Lu2Pd3ZnSi4 (P-4m2)

This crystal was derived from Y2Pd3ZnSi4 (P-4m2) by replacing Y by Lu.

How was it computed?
Structure relaxed by PBEsol in our DFT code. Relaxed separately: the hybrid HSE06 (our DFT code), the machine-learned potential MACE-MPA-0 and LDA (GPAW).

Computing times, on virtual CPUs of a shared AMD EPYC server
Method | k-points | One run
PBEsol (our DFT code) | 8×8×3 | 64 s on 1 CPU
LDA (GPAW) | 8×8×3 | not given
r2SCAN (our DFT code) | 8×8×3 | 47 s on 1 CPU
HSE06 (our DFT code) | 8×8×3 | 1.7 min on 6 CPUs
HISS (our DFT code) | 8×8×3 | 97 s on 16 CPUs
MACE-MPA-0 | n/a | under 1 s on 1 CPU
One run is the wall time to compute the 10-atom cell from scratch, at fixed geometry with those k-points, plus any analysis of its bands, orbitals and charges, which differs between methods.

HSE06 tends to make a metal's bands too wide and its moments too large, so a GGA is often nearer to measurement. The density of states is a broadened average over interpolated bands, and can be 20% or more from the value at the Fermi level itself.

Where are the atoms?
The crystal is tetragonal (P-4m2). Its primitive cell in extended XYZ format, in Å:
10
Lattice="-3.9082 0 0 0 -3.9082 0 0 0 10.6515" pbc="T T T"
Si -1.954 -1.954 5.326
Si 0 0 5.326
Si 0 -1.954 9.138
Si -1.954 0 1.514
Zn -1.954 -1.954 0
Lu 0 -1.954 2.548
Lu -1.954 0 8.103
Pd 0 0 0
Pd 0 -1.954 6.776
Pd -1.954 0 3.876

What does the calculation predict?
Property | PBEsol | HSE06 | MACE-MPA-0 | LDA
Formation energy (eV/atom) | −0.795 | −0.836 | −0.734 | −0.794
Volume per atom (Å³) | 16.27 | 16.63 | 16.93 | 15.89
Bulk modulus (GPa) | 138 | 134 | 127 | n/a
Density of states at E_F (states/eV per atom) | 0.31 | 0.26 | n/a | 0.31
Shear modulus (GPa) | 48 | 44 | 30 | n/a
Debye temperature from elasticity (K) | 310 | 298 | 250 | n/a
Highest phonon at Γ (cm⁻¹) | 394 | 379 | 362 | n/a

It has no band gap in PBEsol. It has none in HSE06 or HISS either. With 11×11×4 k-points in place of 8×8×3, PBEsol gives a density of states at E_F of 0.34 states/eV per atom.

What is known of its stability?
At 0 K, PBEsol finds no imaginary vibration at the zone centre.